Relaxed structures from a DFT study of Br on Ge's site in GeSi (F-43m)

They can include metastable forms and reference structures, such as a clean host or a free molecule. Learned potentials proposed many of the starting structures, and made any amorphous part.

A periodic cell (BrGe63Si64, charge +1), relaxed in r2SCAN:
128
Lattice="-11.0936 0 11.0936 0 11.0936 11.0936 -11.0936 11.0936 0" pbc="T T T"
Ge -2.803 2.803 0.029
Ge -5.543 5.544 0.005
Ge -8.288 8.288 0.027
Ge -2.808 0.026 2.809
Ge -5.553 2.78 2.779
Ge -0.027 2.806 2.807
Ge -8.316 5.541 2.778
Ge -2.779 5.554 2.779
Ge -11.065 8.288 2.806
Ge -5.54 8.318 2.779
Ge -8.294 11.064 2.799
Si -4.161 4.162 4.162
Si -6.934 6.935 4.159
Si -9.707 9.707 4.178
Si -12.48 12.479 4.18
Ge -5.545 0.007 5.547
Ge -8.316 2.78 5.542
Ge -0.005 5.545 5.546
Ge -5.547 5.551 5.546
Ge -13.863 8.319 5.549
Ge -2.779 8.318 5.542
Ge -5.544 11.091 5.549
Ge -2.778 2.78 5.553
Ge -11.088 5.544 5.55
Ge -8.315 8.317 5.553
Ge -11.093 11.092 5.558
Ge -8.321 13.861 5.55
Si -6.931 4.162 6.932
Si -9.708 6.935 6.934
Si -4.159 6.934 6.935
Si -12.481 9.705 6.939
Si -6.934 9.71 6.934
Si -15.248 12.478 6.939
Si -9.705 12.478 6.939
Si -12.475 15.25 6.938
Ge -8.284 0.024 8.285
Ge -11.065 2.803 8.291
Ge -5.541 2.779 8.317
Ge -13.863 5.549 8.325
Ge -2.777 5.541 8.317
Ge -8.315 5.553 8.315
Ge -16.639 8.319 8.324
Ge -11.092 8.321 8.321
Ge -5.552 8.318 8.315
Ge -0.025 8.287 8.289
Ge -13.862 11.094 8.325
Ge -8.321 11.089 8.323
Ge -2.796 11.064 8.299
Ge -11.093 13.863 8.324
Ge -5.548 13.86 8.325
Ge -8.319 16.633 8.321
Si -9.704 4.178 9.707
Si -12.479 6.938 9.708
Si -6.933 6.935 9.707
Si -15.249 9.704 9.706
Si -9.707 9.705 9.708
Si -4.177 9.705 9.708
Si -18.008 12.479 9.707
Si -12.476 12.478 9.711
Si -6.937 12.477 9.708
Si -15.248 15.249 9.711
Si -9.704 15.248 9.707
Si -12.478 18.008 9.708
Br -11.11 0.1 11.084
Ge -8.287 2.805 11.068
Ge -5.547 5.545 11.088
Ge -11.092 5.558 11.095
Ge -13.866 8.321 11.096
Ge -8.32 8.321 11.092
Ge -2.804 8.288 11.068
Ge -16.63 11.092 11.094
Ge -11.093 11.089 11.095
Ge -5.556 11.091 11.095
Ge -13.864 13.863 11.095
Ge -8.321 13.864 11.095
Ge -11.092 16.628 11.095
Si -12.481 4.179 12.482
Si -15.252 6.935 12.479
Si -9.705 6.939 12.482
Si -18.009 9.705 12.48
Si -12.479 9.705 12.48
Si -6.938 9.704 12.483
Si -15.248 12.478 12.482
Si -9.709 12.478 12.478
Si -4.179 12.479 12.483
Si -12.48 15.248 12.482
Si -18.013 15.263 12.489
Si -6.936 15.251 12.477
Si -15.262 18.01 12.487
Si -9.706 18.009 12.48
Si -20.625 12.663 12.657
Si -12.684 20.598 12.686
Ge -8.322 5.548 13.866
Ge -11.095 8.321 13.868
Ge -5.547 8.32 13.864
Ge -13.864 11.09 13.866
Ge -8.323 11.095 13.864
Ge -16.638 13.861 13.866
Ge -11.093 13.863 13.866
Ge -13.866 16.632 13.869
Si -9.704 9.704 15.25
Si -12.479 12.477 15.25
Si -12.479 6.936 15.253
Si -15.252 9.71 15.253
Si -18.018 12.483 15.263
Si -6.936 12.478 15.251
Si -15.255 15.248 15.259
Si -20.792 15.262 15.267
Si -9.71 15.251 15.251
Si -18.027 18.027 15.254
Si -12.485 18.011 15.264
Si -15.266 20.791 15.268
Ge -8.324 8.32 16.641
Ge -11.092 11.091 16.632
Ge -13.862 13.86 16.639
Ge -16.641 16.642 16.641
Si -12.479 9.705 18.011
Si -15.258 12.484 18.022
Si -9.705 12.479 18.009
Si -18.022 15.249 18.026
Si -12.487 15.261 18.018
Si -20.794 18.01 18.019
Si -15.253 18.025 18.028
Si -18.012 20.791 18.014
Si -12.643 12.651 20.638
Si -20.594 20.597 20.594
Si -15.262 15.261 20.794
Si -18.016 18.011 20.796

A periodic cell (BrGe63Si64, charge -1), relaxed in r2SCAN:
128
Lattice="-11.0936 0 11.0936 0 11.0936 11.0936 -11.0936 11.0936 0" pbc="T T T"
Ge -2.81 0.025 2.817
Ge -5.536 2.763 2.788
Ge -5.583 8.349 2.766
Si -9.729 9.72 4.102
Si -4.157 4.171 4.164
Si -6.938 6.934 4.154
Si -12.467 12.49 4.155
Ge -2.779 2.765 5.544
Ge -8.327 8.35 5.509
Ge -11.1 11.077 5.535
Ge -5.544 11.093 5.55
Ge -8.319 13.819 5.515
Ge -11.096 16.575 5.501
Ge -8.307 2.762 5.558
Ge -5.542 5.559 5.55
Ge -2.759 8.347 5.59
Si -6.928 4.17 6.934
Si -9.701 6.95 6.905
Si -4.147 6.933 6.946
Si -12.485 9.691 6.928
Si -6.922 9.693 6.929
Si -15.263 12.466 6.924
Si -9.706 12.455 6.926
Si -12.483 15.233 6.933
Ge -11.065 19.28 8.215
Ge -8.276 0.022 8.283
Ge -5.551 2.765 8.316
Ge -8.289 5.609 8.296
Ge -11.091 8.314 8.315
Ge -5.503 8.348 8.333
Ge -13.876 11.08 8.311
Ge -8.311 11.077 8.318
Ge -11.094 13.842 8.316
Ge -5.508 13.819 8.325
Ge -13.859 16.629 8.328
Ge -8.296 16.571 8.303
Ge -11.066 2.782 8.381
Si -9.665 4.23 9.671
Si -12.482 6.93 9.704
Si -6.899 6.95 9.709
Si -15.259 9.691 9.7
Si -9.701 9.695 9.706
Si -4.098 9.721 9.734
Si -18.034 12.491 9.722
Si -12.482 12.456 9.704
Si -6.918 12.455 9.713
Si -15.253 15.233 9.704
Si -9.7 15.218 9.708
Si -12.468 18.006 9.719
Ge -13.81 2.782 11.121
Ge -8.372 2.786 11.072
Ge -11.092 5.555 11.095
Ge -13.872 8.314 11.095
Ge -8.311 8.316 11.098
Ge -16.652 11.078 11.087
Ge -11.089 11.08 11.099
Ge -5.528 11.077 11.109
Ge -13.871 13.842 11.093
Ge -8.307 13.843 11.101
Ge -16.685 16.577 11.091
Ge -11.091 16.605 11.096
Ge -5.493 16.573 11.104
Ge -13.97 19.284 11.122
Ge -8.206 19.278 11.07
Br -11.07 20.962 11.104
Si -21.139 12.544 12.144
Si -12.513 4.226 12.52
Si -15.28 6.949 12.485
Si -9.7 6.929 12.486
Si -18.084 9.72 12.458
Si -12.48 9.694 12.486
Si -6.921 9.69 12.492
Si -15.261 12.455 12.481
Si -9.696 12.459 12.491
Si -4.147 12.491 12.474
Si -18.059 15.201 12.478
Si -12.479 15.218 12.486
Si -6.925 15.232 12.492
Si -15.313 17.917 12.508
Si -9.712 18.005 12.475
Si -12.786 20.463 12.792
Ge -19.621 11.158 13.66
Ge -11.115 2.783 13.819
Ge -13.888 5.608 13.896
Ge -11.088 8.316 13.877
Ge -13.868 11.077 13.876
Ge -8.305 11.078 13.882
Ge -16.672 13.819 13.868
Ge -11.086 13.843 13.88
Ge -19.416 16.615 13.864
Ge -13.883 16.571 13.891
Ge -8.32 16.63 13.867
Ge -16.639 19.378 13.872
Ge -11.117 19.28 13.978
Si -18.106 12.404 15.174
Si -20.801 15.201 15.221
Si -12.476 6.95 15.287
Si -15.257 9.692 15.265
Si -9.693 9.69 15.266
Si -12.474 12.454 15.269
Si -6.918 12.463 15.269
Si -15.267 15.18 15.274
Si -9.694 15.232 15.261
Si -12.5 17.914 15.323
Si -18.024 17.994 15.256
Si -15.253 20.768 15.26
Ge -16.637 16.602 16.644
Ge -19.408 19.377 16.642
Ge -13.865 19.379 16.645
Ge -16.637 22.147 16.644
Ge -11.078 11.076 16.659
Ge -13.862 13.819 16.68
Ge -11.083 16.573 16.694
Si -9.713 12.49 18.041
Si -18.006 15.179 18.012
Si -20.773 17.915 17.965
Si -15.248 17.996 18.031
Si -18.019 20.766 18.027
Si -12.452 9.72 18.089
Si -15.167 12.403 18.113
Si -12.471 15.199 18.068
Ge -13.859 16.614 19.422
Ge -16.636 19.377 19.416
Ge -13.652 11.157 19.628
Si -20.481 20.454 20.488
Si -15.213 15.2 20.809
Si -17.956 17.913 20.781
Si -12.135 12.541 21.149

A periodic cell (BrGe63Si64, charge -2, atomic moments summing to 0.5 μB), relaxed in r2SCAN:
128
Lattice="-11.0936 0 11.0936 0 11.0936 11.0936 -11.0936 11.0936 0" pbc="T T T"
Ge -2.806 0.038 2.806
Ge -2.786 5.571 2.786
Ge -5.576 8.331 2.761
Si -9.715 9.716 4.11
Si -12.457 12.496 4.146
Si -4.161 4.155 4.162
Si -6.941 6.924 4.152
Ge -5.547 5.547 5.548
Ge -8.333 8.331 5.518
Ge -11.1 11.074 5.53
Ge -5.548 11.089 5.546
Ge -13.871 13.847 5.542
Ge -8.319 13.821 5.513
Ge -11.095 16.574 5.502
Ge -2.762 8.331 5.576
Si -6.933 4.155 6.933
Si -9.706 6.93 6.914
Si -4.151 6.924 6.942
Si -12.485 9.688 6.925
Si -6.926 9.685 6.925
Si -15.265 12.457 6.923
Si -9.707 12.454 6.921
Si -12.486 15.231 6.929
Ge -8.289 0.037 8.289
Ge -8.308 5.571 8.308
Ge -11.096 8.306 8.315
Ge -5.519 8.331 8.332
Ge -13.877 11.072 8.311
Ge -8.315 11.073 8.314
Ge -16.647 13.848 8.318
Ge -11.096 13.841 8.313
Ge -5.514 13.821 8.318
Ge -13.859 16.625 8.328
Ge -8.305 16.582 8.304
Ge -11.113 2.757 8.388
Si -9.684 4.181 9.685
Si -12.482 6.918 9.706
Si -6.914 6.931 9.706
Si -15.263 9.688 9.703
Si -9.704 9.69 9.703
Si -4.112 9.717 9.713
Si -18.043 12.496 9.732
Si -12.487 12.457 9.702
Si -6.922 12.454 9.707
Si -15.258 15.231 9.701
Si -9.707 15.222 9.707
Si -12.474 18.017 9.714
Ge -13.805 2.756 11.076
Ge -8.384 2.759 11.113
Ge -11.094 5.535 11.094
Ge -13.873 8.306 11.092
Ge -8.315 8.307 11.096
Ge -16.658 11.075 11.088
Ge -11.095 11.076 11.094
Ge -5.53 11.075 11.1
Ge -13.876 13.842 11.092
Ge -8.313 13.841 11.096
Ge -16.685 16.576 11.094
Ge -11.095 16.615 11.094
Ge -5.501 16.572 11.095
Ge -13.971 19.3 11.116
Br -11.075 20.913 11.094
Si -21.09 12.453 12.194
Si -12.503 4.179 12.503
Si -15.273 6.93 12.481
Si -9.706 6.918 12.482
Si -18.077 9.716 12.472
Si -12.484 9.69 12.484
Si -6.924 9.688 12.484
Si -15.266 12.454 12.481
Si -9.702 12.457 12.486
Si -4.146 12.496 12.457
Si -18.06 15.201 12.471
Si -12.481 15.222 12.481
Si -6.928 15.23 12.487
Si -15.312 17.928 12.494
Si -9.713 18.014 12.474
Si -12.791 20.473 12.793
Ge -19.579 11.159 13.703
Ge -11.076 2.758 13.807
Ge -11.092 8.306 13.873
Ge -13.874 11.073 13.873
Ge -8.312 11.072 13.876
Ge -16.676 13.82 13.869
Ge -11.093 13.841 13.876
Ge -5.542 13.847 13.873
Ge -19.416 16.612 13.865
Ge -13.885 16.582 13.883
Ge -8.327 16.625 13.861
Ge -16.637 19.383 13.868
Ge -11.117 19.295 13.973
Si -18.09 12.396 15.192
Si -20.81 15.2 15.221
Si -15.247 20.782 15.248
Si -12.482 6.93 15.273
Si -15.262 9.686 15.261
Si -9.703 9.688 15.263
Si -12.482 12.454 15.266
Si -6.923 12.456 15.266
Si -15.267 15.185 15.266
Si -9.701 15.23 15.259
Si -12.495 17.924 15.314
Si -18.028 18.001 15.253
Ge -8.318 13.847 16.648
Ge -16.641 16.605 16.641
Ge -19.414 19.382 16.645
Ge -13.868 19.381 16.637
Ge -16.641 22.138 16.642
Ge -11.089 11.075 16.657
Ge -13.87 13.821 16.675
Ge -11.093 16.573 16.687
Si -9.733 12.496 18.044
Si -18.015 15.186 18.015
Si -20.787 17.925 17.966
Si -15.252 18.001 18.028
Si -18.035 20.78 18.035
Si -12.474 9.717 18.076
Si -15.194 12.396 18.088
Si -12.471 15.198 18.062
Ge -22.166 19.295 19.306
Ge -13.865 16.612 19.417
Ge -16.644 19.381 19.413
Ge -13.705 11.161 19.578
Si -20.474 20.456 20.476
Si -15.22 15.198 20.81
Si -17.964 17.922 20.786
Si -12.194 12.448 21.091
Ge -19.304 19.29 22.165

A periodic cell (BrGe63Si64, atomic moments summing to 0.4 μB), relaxed in r2SCAN:
128
Lattice="-11.0936 0 11.0936 0 11.0936 11.0936 -11.0936 11.0936 0" pbc="T T T"
Ge -2.784 2.779 0.004
Ge -5.536 5.535 0.013
Ge -8.263 8.265 0.002
Br -10.782 10.756 0.307
Ge -2.808 0.02 2.802
Ge -5.552 2.774 2.78
Ge -0.025 2.798 2.797
Ge -8.318 5.549 2.776
Ge -2.771 5.547 2.781
Ge -11.09 8.263 2.831
Ge -5.543 8.315 2.775
Ge -8.268 11.086 2.825
Si -4.157 4.156 4.162
Si -6.93 6.931 4.163
Si -9.708 9.705 4.165
Si -12.484 12.479 4.173
Ge -8.316 2.773 5.544
Ge -5.544 5.543 5.55
Ge -8.319 8.316 5.548
Ge -2.773 8.316 5.547
Ge -16.638 11.09 5.549
Ge -11.092 16.634 5.545
Ge -11.08 5.535 5.558
Ge -13.863 8.313 5.555
Ge -11.093 11.092 5.553
Ge -5.535 11.078 5.56
Ge -13.867 13.87 5.557
Ge -8.317 13.858 5.551
Si -6.931 4.156 6.936
Si -9.703 6.933 6.94
Si -4.157 6.931 6.936
Si -12.478 9.703 6.939
Si -6.936 9.701 6.938
Si -15.249 12.474 6.937
Si -9.704 12.476 6.939
Si -12.473 15.25 6.939
Ge -8.29 0.018 8.284
Ge -11.092 2.779 8.312
Ge -8.315 5.547 8.321
Ge -16.635 8.313 8.326
Ge -11.092 8.318 8.326
Ge -5.548 8.316 8.32
Ge -0.019 8.289 8.287
Ge -13.862 11.092 8.325
Ge -8.32 11.089 8.327
Ge -2.78 11.087 8.316
Ge -16.63 13.869 8.32
Ge -11.092 13.861 8.326
Ge -5.536 13.859 8.325
Ge -13.866 16.634 8.32
Ge -8.316 16.632 8.323
Si -9.711 4.163 9.698
Si -12.48 6.927 9.707
Si -6.932 6.932 9.709
Si -15.248 9.703 9.708
Si -9.703 9.7 9.711
Si -4.167 9.707 9.703
Si -18.012 12.478 9.702
Si -12.474 12.473 9.713
Si -6.931 12.478 9.708
Si -9.703 15.247 9.708
Si -15.247 15.25 9.713
Si -12.477 18.014 9.708
Ge -8.294 2.799 11.068
Ge -11.094 5.542 11.094
Ge -5.548 5.543 11.093
Ge -13.861 8.318 11.096
Ge -8.319 8.315 11.098
Ge -2.805 8.29 11.075
Ge -16.635 11.091 11.094
Ge -11.089 11.086 11.099
Ge -5.549 11.089 11.096
Ge -13.863 13.861 11.095
Ge -8.321 13.86 11.096
Ge -11.092 16.632 11.096
Si -12.489 4.163 12.476
Si -15.246 6.932 12.484
Si -9.706 6.925 12.481
Si -18.02 9.704 12.48
Si -12.476 9.7 12.484
Si -6.931 9.7 12.483
Si -15.249 12.475 12.483
Si -9.703 12.473 12.484
Si -4.17 12.486 12.479
Si -12.479 15.247 12.484
Si -6.938 15.248 12.483
Si -18.016 15.253 12.483
Si -15.259 18.009 12.484
Si -9.708 18.023 12.477
Si -20.608 12.663 12.671
Si -12.673 20.6 12.683
Ge -11.089 8.314 13.868
Ge -13.861 11.089 13.868
Ge -8.319 11.085 13.869
Ge -16.637 13.859 13.87
Ge -11.092 13.859 13.868
Ge -19.414 16.631 13.867
Ge -13.865 16.632 13.872
Ge -16.637 19.407 13.868
Si -9.704 15.248 15.249
Si -12.476 6.932 15.257
Si -15.248 9.702 15.252
Si -9.705 9.7 15.256
Si -17.996 12.477 15.284
Si -12.479 12.476 15.257
Si -6.934 12.473 15.254
Si -15.25 15.243 15.259
Si -20.796 15.25 15.263
Si -18.025 18.02 15.256
Si -12.484 17.992 15.286
Si -15.258 20.79 15.267
Ge -11.091 11.089 16.641
Ge -16.639 16.633 16.642
Ge -19.414 19.408 16.645
Ge -13.862 13.858 16.651
Si -12.484 9.709 18.023
Si -15.253 12.466 18.027
Si -9.71 12.485 18.02
Si -18.022 15.244 18.031
Si -12.47 15.253 18.024
Si -20.797 18.009 18.022
Si -15.251 18.017 18.032
Si -18.013 20.791 18.021
Ge -13.863 16.627 19.419
Si -20.598 20.599 20.604
Si -12.574 12.572 20.71
Si -15.257 15.253 20.811
Si -17.996 17.992 20.798

A periodic cell (BrGe63Si64, charge +2, atomic moments summing to 0.4 μB), relaxed in r2SCAN:
128
Lattice="-11.0936 0 11.0936 0 11.0936 11.0936 -11.0936 11.0936 0" pbc="T T T"
Ge -2.809 2.806 0.04
Ge -5.545 5.543 0.011
Ge -8.285 8.28 0.037
Ge -2.815 0.032 2.815
Ge -5.554 2.779 2.781
Ge -0.039 2.806 2.811
Ge -8.312 5.536 2.782
Ge -2.781 5.552 2.781
Ge -11.056 8.28 2.808
Ge -5.54 8.312 2.78
Ge -8.301 11.055 2.793
Si -4.161 4.159 4.162
Si -6.933 6.931 4.161
Si -9.708 9.704 4.184
Si -12.479 12.473 4.189
Ge -5.546 0.01 5.547
Ge -8.314 2.778 5.541
Ge -11.083 5.543 5.548
Ge -5.547 5.546 5.547
Ge -0.011 5.542 5.545
Ge -2.78 8.311 5.542
Ge -5.546 11.082 5.548
Ge -2.78 2.778 5.554
Ge -13.864 8.318 5.554
Ge -8.313 8.312 5.554
Ge -11.093 11.088 5.564
Ge -8.322 13.859 5.553
Si -6.931 4.158 6.933
Si -9.709 6.934 6.937
Si -4.16 6.93 6.934
Si -12.481 9.702 6.941
Si -6.935 9.706 6.936
Si -15.248 12.474 6.939
Si -9.705 12.476 6.941
Si -12.477 15.246 6.939
Ge -8.279 0.032 8.279
Ge -11.056 2.806 8.285
Ge -5.54 2.777 8.315
Ge -13.865 5.548 8.323
Ge -2.78 5.537 8.314
Ge -8.313 5.551 8.313
Ge -16.635 8.318 8.323
Ge -11.092 8.32 8.323
Ge -5.553 8.311 8.315
Ge -0.036 8.279 8.285
Ge -13.863 11.092 8.325
Ge -8.321 11.088 8.322
Ge -2.79 11.055 8.303
Ge -11.094 13.86 8.323
Ge -5.55 13.859 8.324
Ge -8.32 16.626 8.32
Si -9.707 4.185 9.708
Si -12.482 6.938 9.705
Si -6.937 6.934 9.709
Si -15.246 9.701 9.705
Si -9.708 9.705 9.708
Si -4.184 9.704 9.709
Si -17.999 12.473 9.709
Si -12.477 12.474 9.71
Si -6.939 12.476 9.706
Si -15.248 15.245 9.71
Si -9.704 15.241 9.705
Si -12.476 17.994 9.71
Br -11.1 0.127 11.087
Ge -8.284 2.806 11.057
Ge -5.547 5.543 11.082
Ge -11.094 5.562 11.094
Ge -13.864 8.32 11.096
Ge -8.323 8.32 11.092
Ge -2.808 8.28 11.056
Ge -16.624 11.088 11.095
Ge -11.094 11.088 11.094
Ge -5.563 11.088 11.094
Ge -13.864 13.859 11.093
Ge -8.322 13.859 11.095
Ge -11.092 16.617 11.094
Si -12.479 4.186 12.48
Si -15.25 6.935 12.478
Si -9.704 6.938 12.483
Si -18.003 9.704 12.478
Si -12.479 9.705 12.479
Si -6.941 9.702 12.482
Si -15.247 12.476 12.482
Si -9.709 12.474 12.478
Si -4.188 12.474 12.48
Si -12.481 15.241 12.482
Si -6.938 15.246 12.477
Si -18.012 15.263 12.493
Si -15.267 18.005 12.495
Si -9.708 17.994 12.478
Si -20.643 12.659 12.641
Si -12.704 20.578 12.705
Ge -8.322 5.549 13.866
Ge -11.095 8.32 13.865
Ge -5.553 8.319 13.864
Ge -13.866 11.088 13.866
Ge -8.324 11.092 13.864
Ge -16.636 13.859 13.865
Ge -11.092 13.859 13.865
Ge -13.867 16.625 13.867
Si -9.705 9.702 15.247
Si -12.481 12.476 15.248
Si -6.938 12.475 15.249
Si -9.71 15.246 15.249
Si -12.477 6.935 15.25
Si -15.251 9.705 15.252
Si -18.019 12.487 15.262
Si -15.257 15.246 15.259
Si -20.788 15.262 15.268
Si -18.026 18.023 15.255
Si -12.496 18.006 15.268
Si -15.272 20.782 15.273
Ge -8.323 8.318 16.635
Ge -11.094 11.088 16.625
Ge -13.864 13.859 16.637
Ge -16.64 16.639 16.641
Si -12.478 9.704 18.003
Si -15.259 12.486 18.022
Si -9.708 12.474 18
Si -18.022 15.246 18.024
Si -12.492 15.263 18.013
Si -20.786 18.004 18.013
Si -15.254 18.022 18.028
Si -18.008 20.782 18.009
Si -12.634 12.654 20.649
Si -20.576 20.578 20.576
Si -15.267 15.262 20.789
Si -18.013 18.005 20.786

A periodic cell (BrGe26Si27, charge -1), relaxed in r2SCAN:
54
Lattice="-8.3202 0 8.3202 0 8.3202 8.3202 -8.3202 8.3202 0" pbc="T T T"
Ge -2.745 2.748 0.096
Br -8.199 8.167 0.106
Ge -5.545 2.826 2.772
Ge -8.345 5.564 2.793
Ge -11.128 8.341 2.843
Si -6.935 6.965 4.145
Si -4.145 4.198 4.171
Si -9.695 9.732 4.182
Ge -13.793 8.343 5.51
Ge -8.224 2.752 5.566
Ge -11.045 5.504 5.588
Ge -5.541 5.581 5.551
Ge -8.303 8.338 5.563
Ge -2.727 8.254 5.59
Ge -11.067 11.136 5.566
Ge -5.495 11.073 5.59
Si -6.91 4.189 6.941
Si -9.691 6.952 6.944
Si -12.448 9.734 6.94
Si -4.154 6.939 6.962
Si -6.922 9.729 6.957
Si -9.68 12.527 6.961
Ge -13.838 5.558 8.295
Ge -8.301 5.562 8.336
Ge -11.071 8.338 8.333
Ge -5.535 8.333 8.349
Ge -13.836 11.127 8.325
Ge -8.295 11.124 8.34
Ge -11.114 13.864 8.356
Si -9.694 4.188 9.728
Si -6.901 6.931 9.736
Si -12.487 6.964 9.703
Si -9.679 9.731 9.715
Si -6.933 12.568 9.705
Si -4.166 9.724 9.758
Si -15.118 9.86 9.832
Si -12.448 12.459 9.756
Si -9.883 15.193 9.867
Ge -11.082 5.581 11.097
Ge -8.288 8.333 11.102
Ge -13.828 8.351 11.129
Ge -16.626 11.127 11.119
Ge -11.048 11.073 11.141
Ge -13.831 13.861 11.128
Si -9.672 6.939 12.487
Si -12.411 9.69 12.546
Si -6.878 9.723 12.472
Si -9.65 12.447 12.536
Si -15.201 12.461 12.514
Si -12.428 15.229 12.529
Ge -16.601 13.865 13.85
Si -10.387 10.433 14.571
Si -15.083 15.194 15.082
Si -12.413 12.443 15.305

A periodic cell (BrGe26Si27, charge -1), relaxed in r2SCAN:
54
Lattice="-8.3202 0 8.3202 0 8.3202 8.3202 -8.3202 8.3202 0" pbc="T T T"
Br -8.756 8.56 1.289
Si -4.141 4.139 4.079
Si -6.947 6.916 4.111
Si -9.696 9.691 4.134
Ge -2.754 2.773 5.503
Ge -5.542 5.512 5.471
Ge -8.318 8.292 5.517
Si -6.933 4.13 6.854
Si -9.703 6.902 6.898
Si -4.167 6.929 6.858
Si -12.461 9.693 6.863
Si -6.928 9.693 6.895
Si -9.687 12.493 6.893
Ge -5.491 2.795 8.233
Ge -2.822 5.503 8.247
Ge -8.307 5.498 8.268
Ge -11.099 8.292 8.272
Ge -5.542 8.286 8.275
Ge -8.325 11.076 8.28
Si -9.672 4.073 9.637
Si -12.502 6.884 9.62
Si -4.096 9.65 9.633
Si -6.929 12.501 9.619
Si -6.926 6.895 9.658
Si -9.704 9.678 9.655
Si -12.474 12.454 9.701
Si -15.002 9.864 9.844
Si -10.033 14.92 10.011
Ge -11.086 5.487 10.974
Ge -8.311 8.285 11.035
Ge -5.495 11.097 10.954
Ge -13.789 8.268 11.089
Ge -11.088 11.043 11.065
Ge -8.32 13.724 11.143
Ge -13.876 13.839 11.08
Ge -16.575 11.172 11.166
Ge -11.25 16.589 11.235
Si -6.865 9.713 12.342
Si -9.722 6.872 12.381
Si -12.459 9.686 12.481
Si -9.714 12.37 12.529
Si -15.233 12.55 12.569
Si -12.576 15.178 12.588
Ge -11.04 8.276 13.808
Ge -8.261 10.972 13.812
Ge -8.307 5.659 13.913
Ge -5.621 8.322 13.857
Ge -13.832 11.09 13.87
Ge -11.105 13.785 13.896
Si -9.345 9.309 15.178
Si -12.449 12.417 15.337
Si -15.572 15.693 15.296
Ge -10.901 10.875 16.517
Ge -14.02 13.998 16.472

A periodic cell (BrGe26Si27, charge -2, atomic moments summing to 0.5 μB), relaxed in r2SCAN:
54
Lattice="-8.3202 0 8.3202 0 8.3202 8.3202 -8.3202 8.3202 0" pbc="T T T"
Ge -0.114 2.78 2.756
Ge -2.832 5.577 2.776
Si -4.266 4.206 4.143
Si -7.033 6.988 4.062
Si -9.827 9.734 4.116
Ge -2.839 2.825 5.516
Ge -5.714 5.566 5.495
Ge -0.022 5.551 5.536
Ge -8.398 8.361 5.494
Ge -5.582 11.088 5.537
Ge -2.81 8.328 5.64
Si -7.029 4.127 6.917
Si -9.753 6.946 6.898
Si -4.289 6.918 6.884
Si -12.517 9.732 6.887
Si -7.016 9.743 6.913
Si -9.779 12.563 6.921
Ge -5.492 2.881 8.276
Ge -8.389 5.541 8.312
Ge -2.799 5.665 8.303
Ge -11.127 8.347 8.292
Ge -5.638 8.335 8.297
Br -15.394 8.403 8.268
Ge -8.392 11.146 8.295
Ge -2.854 11.024 8.354
Si -9.785 15.714 9.293
Si -9.8 4.168 9.7
Si -7.005 6.949 9.702
Si -12.516 6.97 9.695
Si -9.754 9.748 9.705
Si -4.343 9.777 9.742
Si -12.451 12.548 9.692
Si -7.04 12.589 9.676
Si -14.555 10.521 10.428
Ge -8.509 14.102 10.877
Ge -2.851 8.36 10.976
Ge -5.587 5.543 11.05
Ge -8.39 8.328 11.105
Ge -11.1 11.144 11.12
Ge -5.734 11.162 11.122
Ge -13.828 8.364 11.157
Si -15.277 12.445 12.418
Si -12.441 15.239 12.365
Si -9.77 6.959 12.524
Si -12.438 9.728 12.535
Si -7.041 9.715 12.546
Si -9.618 12.5 12.459
Ge -5.465 8.307 13.722
Ge -11.088 13.837 13.806
Ge -8.496 10.93 14.051
Si -15.019 15.086 15.059
Si -12.442 12.422 15.222
Si -9.783 9.363 15.663
Ge -13.788 13.776 16.623

A periodic cell (BrGe26Si27, charge +1), relaxed in r2SCAN:
54
Lattice="-8.3202 0 8.3202 0 8.3202 8.3202 -8.3202 8.3202 0" pbc="T T T"
Ge -2.795 2.774 0.033
Ge -0.037 2.789 2.786
Ge -2.789 5.526 2.765
Ge -5.536 8.268 2.786
Si -4.175 4.147 4.149
Si -6.957 6.924 4.164
Si -9.72 9.697 4.163
Ge -8.294 2.775 5.524
Ge -2.784 2.77 5.539
Ge -5.559 5.528 5.532
Ge -0.019 5.515 5.515
Ge -8.332 8.312 5.544
Ge -2.789 8.253 5.535
Ge -5.557 11.074 5.542
Si -6.951 4.176 6.928
Si -9.725 6.936 6.918
Si -4.191 6.916 6.934
Si -12.479 9.696 6.921
Si -6.949 9.703 6.925
Si -9.712 12.472 6.931
Ge -5.536 2.793 8.278
Ge -2.806 5.519 8.299
Ge -8.335 5.559 8.305
Ge -11.1 8.313 8.312
Ge -5.566 8.314 8.307
Ge -8.332 11.08 8.313
Ge -5.531 13.83 8.318
Br -16.591 8.411 8.372
Si -9.709 4.177 9.693
Si -12.478 6.922 9.686
Si -6.948 6.938 9.695
Si -9.72 9.704 9.695
Si -4.189 9.696 9.702
Si -12.493 12.472 9.707
Si -6.952 12.475 9.691
Si -15.108 9.884 9.848
Si -9.926 15.086 9.893
Ge -5.566 5.543 11.073
Ge -8.337 8.315 11.075
Ge -2.815 8.33 11.111
Ge -11.104 11.077 11.082
Ge -5.564 11.089 11.08
Ge -8.322 13.834 11.11
Si -9.707 6.916 12.453
Si -12.481 9.702 12.479
Si -6.942 9.694 12.455
Si -15.249 12.47 12.468
Si -9.727 12.463 12.477
Si -12.489 15.23 12.47
Ge -5.529 8.328 13.824
Ge -11.098 13.852 13.862
Si -15.067 15.086 15.04
Si -9.85 9.846 15.117
Si -12.479 12.461 15.235
